Crystal record: C10H8Cl2AuI2N2 (P-1)

This crystal was built from C10H8Cl2CuI2N2 (P-1) by replacing Cu by Au.

Method
Our DFT code relaxed the cell in r2SCAN+D3(BJ), with our DFT code's soft PAW datasets, plane waves to 500 eV, Gaussian smearing of 0.1 eV. A copy was also relaxed with rVV10 (our DFT code).

Computing times, on virtual CPUs of a shared AMD EPYC server
Method | k-points | One run
r2SCAN+D3(BJ) (our DFT code) | 8×4×3 | 3 min on 1 CPU
r2SCAN+D3(BJ) (VASP) | 8×4×3 | not given
rVV10 (our DFT code) | 8×4×3 | 1.9 min on 1 CPU
r2SCAN+D3(BJ)-ATM (our DFT code) | 8×4×3 | 72 s on 2 CPUs
HSE06+D3(BJ) (our DFT code) | 8×4×3 | 2.6 min on 6 CPUs
One run is the wall time to compute the 25-atom cell from scratch, at fixed geometry with those k-points, plus any analysis of its bands, orbitals and charges, which differs between methods.

The formation energy's elemental references include diamond-cubic C and the I2 molecule. The density of states is a broadened average over interpolated bands, and can be 20% or more from the value at the Fermi level itself. A review of the runs doubts the band gap and density of states, as a missing or small moment may come from starting with too little spin, or none.

Structure
data_C10H8Cl2AuI2N2
_symmetry_space_group_name_H-M 'P-1'
_symmetry_Int_Tables_number 2
_cell_length_a 4.074
_cell_length_b 8.431
_cell_length_c 10.233
_cell_angle_alpha 91.54
_cell_angle_beta 94.51
_cell_angle_gamma 100.13
loop_
_atom_site_label
_atom_site_fract_x
_atom_site_fract_y
_atom_site_fract_z
H1 0.7136 0.5346 0.227
H2 0.5906 0.0104 0.1115
H3 0.3735 0.0521 0.3261
H4 0.6596 0.1725 0.5147
C1 0.3575 0.3491 0.7563
C2 0.3368 0.2316 0.8492
C3 0.4274 0.0844 0.819
C4 0.545 0.0599 0.6979
C5 0.5631 0.1819 0.6096
N1 0.4674 0.322 0.6391
Cl1 0.0634 0.3189 0.3468
Au1 0.5 0.5 0.5
I1 0.1923 0.2777 0.0369

Properties
Formation energy (eV/atom): r2SCAN+D3(BJ) gives −0.069, rVV10 gives −0.110
Volume per atom (Å³): r2SCAN+D3(BJ) gives 13.79, rVV10 gives 13.80
Density of states within 0.4 eV of E_F (states/eV per atom): r2SCAN+D3(BJ) gives 0.11, rVV10 gives 0.11

It has no band gap in r2SCAN+D3(BJ), and the states at the Fermi level are mainly Au d and Cl p. It has none in HSE06+D3(BJ) either.